Relaxed structures: Cs3NaTe4

In Cs3NaTe4, every Te atom was replaced by S or Se. Each began in the structure of Cs3NaTe4, and the atoms and the lattice relaxed within its symmetry.

Cs3NaTe4 (Immm), relaxed in PBEsol+D3(BJ) (SIESTA):
{"group": "Immm", "cell": {"a": 5.473, "b": 6.381, "c": 20.178}, "sites": [["Cs", "2a", 0, 0, 0], ["Cs", "4j", 0, 0.5, 0.2065], ["Na", "2c", 0, 0, 0.5], ["Te", "8l", 0, 0.2788, 0.3798]]}

Cs3NaS4 (Immm), relaxed in PBEsol (GPAW):
{"group": "Immm", "cell": {"a": 5.264, "b": 5.635, "c": 18.139}, "sites": [["Cs", "2a", 0, 0, 0], ["Cs", "4j", 0, 0.5, 0.2002], ["Na", "2c", 0, 0, 0.5], ["S", "8l", 0, 0.3123, 0.3812]]}

Cs3NaS4 (Immm), relaxed in r2SCAN (VASP):
{"group": "Immm", "cell": {"a": 5.378, "b": 5.692, "c": 18.35}, "sites": [["Cs", "2a", 0, 0, 0], ["Cs", "4j", 0, 0.5, 0.1999], ["Na", "2c", 0, 0, 0.5], ["S", "8l", 0, 0.3146, 0.3823]]}

Cs3NaS4 (Immm), relaxed in PBEsol+D3(BJ) (SIESTA):
{"group": "Immm", "cell": {"a": 5.144, "b": 5.491, "c": 18.022}, "sites": [["Cs", "2a", 0, 0, 0], ["Cs", "4j", 0, 0.5, 0.2011], ["Na", "2c", 0, 0, 0.5], ["S", "8l", 0, 0.3062, 0.3811]]}

Cs3NaSe4 (Immm), relaxed in PBEsol (GPAW):
{"group": "Immm", "cell": {"a": 5.445, "b": 5.906, "c": 19.032}, "sites": [["Cs", "2a", 0, 0, 0], ["Cs", "4j", 0, 0.5, 0.202], ["Na", "2c", 0, 0, 0.5], ["Se", "8l", 0, 0.2969, 0.3801]]}

Cs3NaSe4 (Immm), relaxed in r2SCAN (VASP):
{"group": "Immm", "cell": {"a": 5.55, "b": 6.017, "c": 19.233}, "sites": [["Cs", "2a", 0, 0, 0], ["Cs", "4j", 0, 0.5, 0.2016], ["Na", "2c", 0, 0, 0.5], ["Se", "8l", 0, 0.3005, 0.3813]]}

Cs3NaSe4 (Immm), relaxed in PBEsol+D3(BJ) (SIESTA):
{"group": "Immm", "cell": {"a": 5.287, "b": 5.836, "c": 18.867}, "sites": [["Cs", "2a", 0, 0, 0], ["Cs", "4j", 0, 0.5, 0.203], ["Na", "2c", 0, 0, 0.5], ["Se", "8l", 0, 0.2912, 0.3802]]}

Cs3NaSe4 (Immm), held on the lattice of Cs3NaTe4, relaxed in HSE06 (VASP):
{"group": "Immm", "cell": {"a": 5.885, "b": 6.561, "c": 20.614}, "sites": [["Cs", "2a", 0, 0, 0], ["Cs", "4j", 0, 0.5, 0.2005], ["Na", "2c", 0, 0, 0.5], ["Se", "8l", 0, 0.316, 0.3822]]}

Cs3NaSe4 (Immm), held on the lattice of Cs3NaTe4, relaxed in PBEsol (GPAW):
{"group": "Immm", "cell": {"a": 5.73, "b": 6.44, "c": 20.389}, "sites": [["Cs", "2a", 0, 0, 0], ["Cs", "4j", 0, 0.5, 0.1999], ["Na", "2c", 0, 0, 0.5], ["Se", "8l", 0, 0.3116, 0.3816]]}

Cs3NaSe4 (Immm), held on the lattice of Cs3NaTe4, relaxed in r2SCAN (VASP):
{"group": "Immm", "cell": {"a": 5.852, "b": 6.617, "c": 20.617}, "sites": [["Cs", "2a", 0, 0, 0], ["Cs", "4j", 0, 0.5, 0.2007], ["Na", "2c", 0, 0, 0.5], ["Se", "8l", 0, 0.3161, 0.3826]]}

Cs3NaSe4 (Immm), held on the lattice of Cs3NaTe4, relaxed in PBEsol+D3(BJ) (SIESTA):
{"group": "Immm", "cell": {"a": 5.473, "b": 6.379, "c": 20.182}, "sites": [["Cs", "2a", 0, 0, 0], ["Cs", "4j", 0, 0.5, 0.1995], ["Na", "2c", 0, 0, 0.5], ["Se", "8l", 0, 0.3059, 0.3816]]}
